BAl2AsSb2 (P3m1)

BAl2AsSb2 was built from GaAl2AsSb2 (P3m1; itself made from AlSb by substitution) by replacing Ga by B.

GPAW relaxed the cell in PBE, with GPAW's PBE PAW data sets, plane waves to 550 eV, Gaussian smearing of 0.02 eV. That geometry also served for G0W0@PBE (ABINIT). A copy was also relaxed with the machine-learned potential PET-OMAD-S.

Computing times, on virtual CPUs of a shared server
Method | k-points | One run
PBE (GPAW) | 7×7×3 | 45 s on 2 CPUs
MS2 (VASP) | 7×7×3 | not given
B3LYP (VASP) | 4×4×1 | not given
G0W0@PBE (ABINIT) | 3×3×1 | not given
PET-OMAD-S | n/a | under 1 s on 1 CPU
One run is the wall time to compute the 6-atom cell from scratch, at fixed geometry with those k-points, plus any analysis of its bands, orbitals and charges, which differs between methods.

The G0W0@PBE gap is rough, as its k-mesh is coarse. The hardness isn't simulated, but is estimated as 0.151 times the shear modulus, by Teter's empirical rule. In tests on known covalent crystals, that was typically within 20% of the measured hardness, and at times 50% off. It leaves out the hardening of real samples by alloying, dopants and other defects.

The crystal is trigonal (P3m1). Its primitive cell in fractional coordinates:
a, b, c = 4.047, 4.047, 10.14 Å; α, β, γ = 90°, 90°, 120°
Al 0.6667 0.3333 0.6804
Al 0.3333 0.6667 0.309
B 0 0 0.0175
As 0 0 0.2253
Sb 0.6667 0.3333 0.9458
Sb 0.3333 0.6667 0.572

B has 1 As at 2.11 and 3 Sb at 2.45 Å.

Property | PBE | G0W0@PBE | PET-OMAD-S
Band gap (eV) | 0.08 | 0.57 | n/a
Formation energy (eV/atom) | 0.037 | n/a | 0.063
Volume per atom (Å³) | 23.97 | n/a | 23.15
Bulk modulus (GPa) | 64 | n/a | 66
Vickers hardness estimate (GPa) | 6.0 | n/a | 5.2

The PBE gap is so narrow that the bands may be crossed or inverted. The hybrid B3LYP in the program VASP disagrees on the band gap, giving 1.24 eV.

At 0 K, PBE finds no imaginary vibration at the zone centre. In PBE it is unstable against its elements.